Relaxed structures: Ca2Al2O5

In Ca2Al2O5, one Al atom in 8 (4-fold site) was replaced by Zn, Ga or In. All runs used one cell of 36 atoms, in which the atoms and the lattice relaxed.

Ca2Al2O5 (Fmmm), relaxed in r2SCAN (our DFT code):
{"group": "Fmmm", "cell": {"a": 7.439, "b": 7.617, "c": 14.446}, "sites": [["Al", "8d", 0.25, 0, 0.25], ["Al", "8g", 0.1768, 0, 0.5], ["Ca", "16m", 0, 0.2269, 0.1437], ["O", "8f", 0.25, 0.25, 0.25], ["O", "8h", 0, 0.1644, 0.5], ["O", "8i", 0, 0, 0.2619], ["O", "16n", 0.2185, 0, 0.1082]]}

Ca2Al2O5 (Fmmm), relaxed in SG4 (VASP):
{"group": "Fmmm", "cell": {"a": 7.441, "b": 7.613, "c": 14.424}, "sites": [["Al", "8d", 0.25, 0, 0.25], ["Al", "8g", 0.1772, 0, 0.5], ["Ca", "16m", 0, 0.2269, 0.1439], ["O", "8f", 0.25, 0.25, 0.25], ["O", "8h", 0, 0.1653, 0.5], ["O", "8i", 0, 0, 0.2624], ["O", "16n", 0.2174, 0, 0.1086]]}

Ca2Al2O5 (Fmmm), relaxed in r2SCAN+D3(BJ) (our DFT code):
{"group": "Fmmm", "cell": {"a": 7.411, "b": 7.577, "c": 14.421}, "sites": [["Al", "8d", 0.25, 0, 0.25], ["Al", "8g", 0.1773, 0, 0.5], ["Ca", "16m", 0, 0.2274, 0.1437], ["O", "8f", 0.25, 0.25, 0.25], ["O", "8h", 0, 0.1652, 0.5], ["O", "8i", 0, 0, 0.2621], ["O", "16n", 0.2183, 0, 0.1083]]}

Zn substituting for Al (4-fold site) in Ca2Al2O5 (Fmmm), 1 in 8, spin-polarized, relaxed in r2SCAN (our DFT code):
{"group": "Cmm2", "cell": {"a": 7.561, "b": 14.678, "c": 7.413}, "sites": [["Al", "2a", 0, 0, 0.3188], ["Al", "2b", 0, 0.5, 0.1815], ["Al", "2b", 0, 0.5, 0.8248], ["Al", "4e", 0, 0.2494, 0.7508], ["Al", "4e", 0, 0.2511, 0.2508], ["Ca", "8f", 0.2278, 0.1422, 0.0011], ["Ca", "8f", 0.2299, 0.359, 0.5019], ["O", "4c", 0.25, 0.25, 0.2508], ["O", "4c", 0.25, 0.25, 0.7509], ["O", "4d", 0.1656, 0.5, 0.0023], ["O", "4d", 0.1758, 0, 0.479], ["O", "4e", 0, 0.1092, 0.2158], ["O", "4e", 0, 0.1188, 0.7831], ["O", "4e", 0, 0.2406, 0.4997], ["O", "4e", 0, 0.2633, 0.0017], ["O", "4e", 0, 0.3911, 0.2794], ["O", "4e", 0, 0.3924, 0.7221], ["Zn", "2a", 0, 0, 0.6901]]}

Zn substituting for Al (4-fold site) in Ca2Al2O5 (Fmmm), 1 in 8, spin-polarized, relaxed in PBEsol (our DFT code):
{"group": "Cmm2", "cell": {"a": 7.572, "b": 14.57, "c": 7.425}, "sites": [["Al", "2a", 0, 0, 0.3173], ["Al", "2b", 0, 0.5, 0.1828], ["Al", "2b", 0, 0.5, 0.8249], ["Al", "4e", 0, 0.2502, 0.7509], ["Al", "4e", 0, 0.251, 0.2508], ["Ca", "8f", 0.2262, 0.1425, 0.001], ["Ca", "8f", 0.2288, 0.3586, 0.5017], ["O", "4c", 0.25, 0.25, 0.2507], ["O", "4c", 0.25, 0.25, 0.7511], ["O", "4d", 0.166, 0.5, 0.0029], ["O", "4d", 0.1761, 0, 0.478], ["O", "4e", 0, 0.1099, 0.2129], ["O", "4e", 0, 0.1186, 0.7863], ["O", "4e", 0, 0.2393, 0.5], ["O", "4e", 0, 0.2649, 0.0017], ["O", "4e", 0, 0.3906, 0.2832], ["O", "4e", 0, 0.3919, 0.7194], ["Zn", "2a", 0, 0, 0.688]]}

Zn substituting for Al (4-fold site) in Ca2Al2O5 (Fmmm), 1 in 8, spin-polarized, relaxed in r2SCAN+D3(BJ) (our DFT code):
{"group": "Cmm2", "cell": {"a": 7.511, "b": 14.676, "c": 7.378}, "sites": [["Al", "2a", 0, 0, 0.3179], ["Al", "2b", 0, 0.5, 0.1828], ["Al", "2b", 0, 0.5, 0.8246], ["Al", "4e", 0, 0.2493, 0.7508], ["Al", "4e", 0, 0.2513, 0.2508], ["Ca", "8f", 0.2283, 0.142, 0.0009], ["Ca", "8f", 0.2308, 0.3591, 0.5021], ["O", "4c", 0.25, 0.25, 0.2507], ["O", "4c", 0.25, 0.25, 0.7509], ["O", "4d", 0.1667, 0.5, 0.0028], ["O", "4d", 0.1771, 0, 0.4783], ["O", "4e", 0, 0.1095, 0.216], ["O", "4e", 0, 0.1188, 0.7825], ["O", "4e", 0, 0.2407, 0.4997], ["O", "4e", 0, 0.2634, 0.0016], ["O", "4e", 0, 0.3908, 0.2793], ["O", "4e", 0, 0.3923, 0.7224], ["Zn", "2a", 0, 0, 0.6906]]}

Ga substituting for Al (4-fold site) in Ca2Al2O5 (Fmmm), 1 in 8, relaxed in r2SCAN (our DFT code):
{"group": "Cmm2", "cell": {"a": 7.605, "b": 14.518, "c": 7.45}, "sites": [["Al", "2a", 0, 0, 0.6805], ["Al", "2b", 0, 0.5, 0.1764], ["Al", "2b", 0, 0.5, 0.8227], ["Al", "4e", 0, 0.2499, 0.75], ["Al", "4e", 0, 0.2511, 0.2494], ["Ca", "8f", 0.2272, 0.3561, 0.5006], ["Ca", "8f", 0.2284, 0.1441, 0.9985], ["Ga", "2a", 0, 0, 0.3182], ["O", "4c", 0.25, 0.25, 0.2498], ["O", "4c", 0.25, 0.25, 0.7495], ["O", "4d", 0.1649, 0.5, 0], ["O", "4d", 0.1689, 0, 0.5089], ["O", "4e", 0, 0.1086, 0.7826], ["O", "4e", 0, 0.112, 0.2129], ["O", "4e", 0, 0.2385, 0.4999], ["O", "4e", 0, 0.2625, 0.9994], ["O", "4e", 0, 0.3918, 0.7194], ["O", "4e", 0, 0.3921, 0.281]]}

Ga substituting for Al (4-fold site) in Ca2Al2O5 (Fmmm), 1 in 8, relaxed in PBEsol (our DFT code):
{"group": "Cmm2", "cell": {"a": 7.608, "b": 14.446, "c": 7.454}, "sites": [["Al", "2a", 0, 0, 0.6814], ["Al", "2b", 0, 0.5, 0.1768], ["Al", "2b", 0, 0.5, 0.8217], ["Al", "4e", 0, 0.2499, 0.75], ["Al", "4e", 0, 0.2512, 0.2495], ["Ca", "8f", 0.2263, 0.3559, 0.5006], ["Ca", "8f", 0.2274, 0.1442, 0.9985], ["Ga", "2a", 0, 0, 0.3182], ["O", "4c", 0.25, 0.25, 0.2499], ["O", "4c", 0.25, 0.25, 0.7495], ["O", "4d", 0.1655, 0.5, 0.9997], ["O", "4d", 0.1697, 0, 0.5093], ["O", "4e", 0, 0.1091, 0.7851], ["O", "4e", 0, 0.1122, 0.21], ["O", "4e", 0, 0.2373, 0.4998], ["O", "4e", 0, 0.2636, 0.9995], ["O", "4e", 0, 0.3913, 0.7168], ["O", "4e", 0, 0.3917, 0.2835]]}

Ga substituting for Al (4-fold site) in Ca2Al2O5 (Fmmm), 1 in 8, relaxed in r2SCAN+D3(BJ) (our DFT code):
{"group": "Cmm2", "cell": {"a": 7.565, "b": 14.494, "c": 7.421}, "sites": [["Al", "2a", 0, 0, 0.319], ["Al", "2b", 0, 0.5, 0.1779], ["Al", "2b", 0, 0.5, 0.8231], ["Al", "4e", 0, 0.2499, 0.2501], ["Al", "4e", 0, 0.2511, 0.7505], ["Ca", "8f", 0.2277, 0.3561, 0.4994], ["Ca", "8f", 0.2288, 0.1441, 0.0015], ["Ga", "2a", 0, 0, 0.6822], ["O", "4c", 0.25, 0.25, 0.2505], ["O", "4c", 0.25, 0.25, 0.7502], ["O", "4d", 0.1657, 0.5, 0], ["O", "4d", 0.1697, 0, 0.4909], ["O", "4e", 0, 0.1088, 0.2172], ["O", "4e", 0, 0.1121, 0.7871], ["O", "4e", 0, 0.2382, 0.5001], ["O", "4e", 0, 0.2627, 0.0006], ["O", "4e", 0, 0.3916, 0.2807], ["O", "4e", 0, 0.3919, 0.7188]]}

In substituting for Al (4-fold site) in Ca2Al2O5 (Fmmm), 1 in 8, relaxed in r2SCAN (our DFT code):
{"group": "Cmm2", "cell": {"a": 7.56, "b": 14.788, "c": 7.462}, "sites": [["Al", "2a", 0, 0, 0.3139], ["Al", "2b", 0, 0.5, 0.177], ["Al", "2b", 0, 0.5, 0.8218], ["Al", "4e", 0, 0.2484, 0.2502], ["Al", "4e", 0, 0.2509, 0.7524], ["Ca", "8f", 0.2259, 0.3559, 0.4968], ["Ca", "8f", 0.2338, 0.1455, 0.0047], ["In", "2a", 0, 0, 0.6977], ["O", "4c", 0.25, 0.25, 0.2516], ["O", "4c", 0.25, 0.25, 0.7504], ["O", "4d", 0.1673, 0.5, 0.9972], ["O", "4d", 0.1767, 0, 0.4772], ["O", "4e", 0, 0.109, 0.2164], ["O", "4e", 0, 0.1229, 0.7974], ["O", "4e", 0, 0.2396, 0.4995], ["O", "4e", 0, 0.2646, 0.0036], ["O", "4e", 0, 0.3925, 0.2768], ["O", "4e", 0, 0.3931, 0.7192]]}

In substituting for Al (4-fold site) in Ca2Al2O5 (Fmmm), 1 in 8, relaxed in PBEsol (our DFT code):
{"group": "Cmm2", "cell": {"a": 7.574, "b": 14.671, "c": 7.475}, "sites": [["Al", "2a", 0, 0, 0.312], ["Al", "2b", 0, 0.5, 0.1785], ["Al", "2b", 0, 0.5, 0.8223], ["Al", "4e", 0, 0.2492, 0.2501], ["Al", "4e", 0, 0.252, 0.7524], ["Ca", "8f", 0.2253, 0.3556, 0.4968], ["Ca", "8f", 0.2317, 0.1455, 0.0047], ["In", "2a", 0, 0, 0.695], ["O", "4c", 0.25, 0.25, 0.2516], ["O", "4c", 0.25, 0.25, 0.7503], ["O", "4d", 0.1674, 0.5, 0.9985], ["O", "4d", 0.1775, 0, 0.4754], ["O", "4e", 0, 0.1097, 0.2134], ["O", "4e", 0, 0.1227, 0.8012], ["O", "4e", 0, 0.2384, 0.4997], ["O", "4e", 0, 0.2662, 0.0033], ["O", "4e", 0, 0.3917, 0.2803], ["O", "4e", 0, 0.3925, 0.7168]]}

In substituting for Al (4-fold site) in Ca2Al2O5 (Fmmm), 1 in 8, relaxed in SG4 (VASP):
{"group": "Cmm2", "cell": {"a": 7.565, "b": 14.733, "c": 7.471}, "sites": [["Al", "2a", 0, 0, 0.3126], ["Al", "2b", 0, 0.5, 0.1782], ["Al", "2b", 0, 0.5, 0.8225], ["Al", "4e", 0, 0.2491, 0.2501], ["Al", "4e", 0, 0.2518, 0.7524], ["Ca", "8f", 0.2263, 0.3556, 0.4968], ["Ca", "8f", 0.2328, 0.1456, 0.0047], ["In", "2a", 0, 0, 0.6959], ["O", "4c", 0.25, 0.25, 0.2516], ["O", "4c", 0.25, 0.25, 0.7503], ["O", "4d", 0.1678, 0.5, 0.9983], ["O", "4d", 0.178, 0, 0.4754], ["O", "4e", 0, 0.1096, 0.2151], ["O", "4e", 0, 0.123, 0.7992], ["O", "4e", 0, 0.2391, 0.4997], ["O", "4e", 0, 0.2654, 0.0034], ["O", "4e", 0, 0.3918, 0.2785], ["O", "4e", 0, 0.3926, 0.7184]]}

In substituting for Al (4-fold site) in Ca2Al2O5 (Fmmm), 1 in 8, relaxed in r2SCAN+D3(BJ) (our DFT code):
{"group": "Cmm2", "cell": {"a": 7.52, "b": 14.766, "c": 7.43}, "sites": [["Al", "2a", 0, 0, 0.3135], ["Al", "2b", 0, 0.5, 0.1776], ["Al", "2b", 0, 0.5, 0.8213], ["Al", "4e", 0, 0.2486, 0.2502], ["Al", "4e", 0, 0.2511, 0.7523], ["Ca", "8f", 0.2267, 0.3558, 0.4969], ["Ca", "8f", 0.2341, 0.1455, 0.0047], ["In", "2a", 0, 0, 0.6987], ["O", "4c", 0.25, 0.25, 0.2516], ["O", "4c", 0.25, 0.25, 0.7504], ["O", "4d", 0.1682, 0.5, 0.9972], ["O", "4d", 0.1776, 0, 0.4772], ["O", "4e", 0, 0.1091, 0.2164], ["O", "4e", 0, 0.1231, 0.797], ["O", "4e", 0, 0.2395, 0.4995], ["O", "4e", 0, 0.2647, 0.0035], ["O", "4e", 0, 0.3923, 0.2768], ["O", "4e", 0, 0.3929, 0.7192]]}
